Orthorhombic MgAgAsO4 from first principles

MgAgAsO4 was derived from CaAgAsO4 (Cmcm) by replacing Ca by Mg.

The geometry is from r2SCAN (our DFT code, 500 eV cutoff) under symmetry constraints. Single-point runs followed with the hybrid HSE06 (our DFT code).

Computing times, on virtual CPUs of a shared AMD EPYC server
Method | k-points | One run
r2SCAN (our DFT code) | 5×5×4 | 38 s on 1 CPU
r2SCAN+D3(BJ)-ATM (our DFT code) | 5×5×4 | 18 s on 1 CPU
r2SCANh (VASP) | 3×3×2 | not given
HSE06 (our DFT code) | 3×3×2 | 44 s on 1 CPU
One run is the wall time to compute the 14-atom cell from scratch, at fixed geometry with those k-points, plus any analysis of its bands, orbitals and charges, which differs between methods.

For the thermal conductivity, force constants were fitted to randomly displaced supercells, with k-meshes of their own, for the phonons' Boltzmann equation with three-phonon, four-phonon and isotope scattering. The crystal is perfect, ordered and at its 0 K volume, and conduction and scattering by electrons are left out. With r2SCAN or PBEsol, half of about 90 measured crystals came within a fifth and nine in ten within a factor of 2, not counting the softest and most anharmonic, for which no value is given. Heat that tunnels between modes is added, by Wigner's formula. Where vibrations are sensitive to thermal motion, as here, PBEsol has typically come out a sixth too low.

Property | r2SCAN | HSE06
Band gap (eV) | 1.70 | 2.92
Formation energy (eV/atom) | −1.637 | n/a
Volume per atom (Å³) | 12.05 | n/a
Mean lattice thermal conductivity at 300 K (W/(m K)) | 2.36 | n/a

In r2SCAN the gap is indirect; the valence edge is mainly Ag d and O p. Local-orbital vdW-DF-cx in the program SIESTA disagrees on the band gap, giving 0.93 eV.

At 0 K, r2SCAN finds no imaginary vibration at the zone centre.

The crystal is orthorhombic (Cmcm). Its primitive cell in POSCAR format:
MgAgAsO4
1.0
2.7623 -4.492 0
2.7623 4.492 0
0 0 6.7973
O Mg As Ag
8 2 2 2
Direct
0.7803 0.2197 0.0546
0.2197 0.7803 0.9454
0.2197 0.7803 0.5546
0.7803 0.2197 0.4454
0.6967 0.7961 0.75
0.3033 0.2039 0.25
0.7961 0.6967 0.25
0.2039 0.3033 0.75
0 0 0.5
0 0 0
0.3335 0.6665 0.75
0.6665 0.3335 0.25
0.6776 0.3224 0.75
0.3224 0.6776 0.25